Crystal record: In6TaVO8 (Pmm2)

This crystal was built from Tl3VO4 (Imm2) by replacing Tl by In, then replacing 50% of the V by Ta in an ordered pattern.

VASP relaxed the cell in r2SCAN, with PBE PAW potentials (O, V_sv, In_d, Ta_pv), a 520 eV cutoff, Gaussian smearing of 0.02 eV. A copy was also relaxed with the hybrid HSE06 (VASP) and PBEsol (VASP).

Computing times, on virtual CPUs of a shared Intel Xeon server
Method | k-points | One run
r2SCAN (VASP) | 5×4×3 | not given
r2SCAN (GPAW) | 5×4×3 | 30 min on 8 CPUs
PBEsol (VASP) | 5×4×3 | not given
MS1 (VASP) | 5×4×3 | not given
SCAN (VASP) | 5×4×3 | not given
HSE06 (VASP) | 3×3×2 | not given
r2SCAN0 (VASP) | 3×2×2 | not given
One run is the wall time to compute the 16-atom cell from scratch, at fixed geometry with those k-points, plus any analysis of its bands, orbitals and charges, which differs between methods. Semilocal runs correct the energies, forces and stresses of HSE06 (VASP) for a coarse k-mesh, and a single run's time leaves them out.

The HSE06 k-mesh is coarse, which can put its gap about 0.05 eV off.

Property | r2SCAN | HSE06 | PBEsol
Band gap (eV) | 1.35 | 1.88 | 1.06
Formation energy (eV/atom) | −1.706 | −1.568 | −1.556
Volume per atom (Å³) | 19.25 | 19.92 | 18.57
Harmonic-mean electron mass (m_e) | 0.863 | n/a | 0.657

In r2SCAN the gap is indirect; the valence edge is mainly In s and O p; the conduction edge is mainly V d. r2SCAN0 typically makes a semiconductor's gap 0.7 eV too wide. The hybrid r2SCAN0 in the program VASP disagrees on the band gap, giving 2.57 eV. The machine-learned potential MACE-MPA-0 has no result, as it relaxes the crystal to another structure.

The crystal is orthorhombic (Pmm2). Its primitive cell in extended XYZ format, in Å:
16
Lattice="5.9365 0 0 0 0 -6.6421 0 7.8103 0" pbc="T T T"
O 1.345 0 -4.509
O 4.397 3.905 -1.119
O 1.54 3.905 -1.119
O 4.592 0 -4.509
O 0 2.507 -5.926
O 2.968 6.31 -2.485
O 0 5.303 -5.926
O 2.968 1.5 -2.485
Ta 2.968 0 -3.563
V 0 3.905 -0.266
In 0 0 -6.578
In 2.968 3.905 -3.251
In 0 1.955 -3.688
In 2.968 5.712 -0.271
In 2.968 2.099 -0.271
In 0 5.856 -3.688